Relaxed structures: VCu2

The outermost plane of Cu on both faces of a (101) film of VCu2 was replaced by Ni, Ag or Au. The film has 12 atoms in its cell. They relaxed, at the in-plane lattice that an earlier step gave it.

A (101) film of VCu2, about 10 Å thick ({331} on the underlying cubic axes), relaxed in PBEsol:
12
Lattice="2.5036 0 0 -1.2518 5.8007 0 0 0 21.9461" pbc="T T F"
Cu 1.252 1.562 6.558
V 1.252 5.26 7.422
Cu 0 3.109 8.035
Cu 1.252 1.082 8.984
V 1.252 4.734 9.75
Cu 0 2.577 10.527
Cu 1.252 0.525 11.419
V 1.252 4.169 12.196
Cu 0 2.02 12.962
Cu 0 5.794 13.911
V 1.252 3.643 14.524
Cu 0 1.54 15.388

A (101) film of VCu2, about 10 Å thick ({331} on the underlying cubic axes), with Ni for the outermost Cu, relaxed in PBEsol:
12
Lattice="2.5036 0 0 -1.2518 5.8007 0 0 0 21.8325" pbc="T T F"
Ni 1.252 1.452 6.55
V 1.252 5.327 7.363
Cu 0 3.106 7.933
Cu 1.252 1.097 8.937
V 1.252 4.711 9.706
Cu 0 2.578 10.487
Cu 1.252 0.524 11.346
V 1.252 4.192 12.127
Cu 0 2.005 12.895
Cu 0 5.797 13.899
V 1.252 3.576 14.469
Ni 0 1.65 15.283

A (101) film of VCu2, about 10 Å thick ({331} on the underlying cubic axes), with Ag for the outermost Cu, spin-polarized, relaxed in PBEsol:
12
Lattice="2.5036 0 0 -1.2518 5.8007 0 0 0 21.8325" pbc="T T F"
Ag 1.252 1.64 6.222
V 1.252 5.231 7.359
Cu 0 3.119 8.026
Cu 1.252 1.078 8.9
V 1.252 4.746 9.695
Cu 0 2.568 10.473
Cu 1.252 0.534 11.36
V 1.252 4.157 12.137
Cu 0 2.024 12.932
Cu 0 5.784 13.806
V 1.252 3.672 14.473
Ag 0 1.462 15.61

A (101) film of VCu2, about 10 Å thick ({331} on the underlying cubic axes), with Au for the outermost Cu, spin-polarized, relaxed in PBEsol:
12
Lattice="2.5036 0 0 -1.2518 5.8007 0 0 0 21.8325" pbc="T T F"
Au 1.252 1.571 6.234
V 1.252 5.263 7.341
Cu 0 3.132 7.992
Cu 1.252 1.084 8.929
V 1.252 4.741 9.685
Cu 0 2.58 10.468
Cu 1.252 0.522 11.365
V 1.252 4.161 12.147
Cu 0 2.018 12.903
Cu 0 5.77 13.84
V 1.252 3.64 14.491
Au 0 1.532 15.598
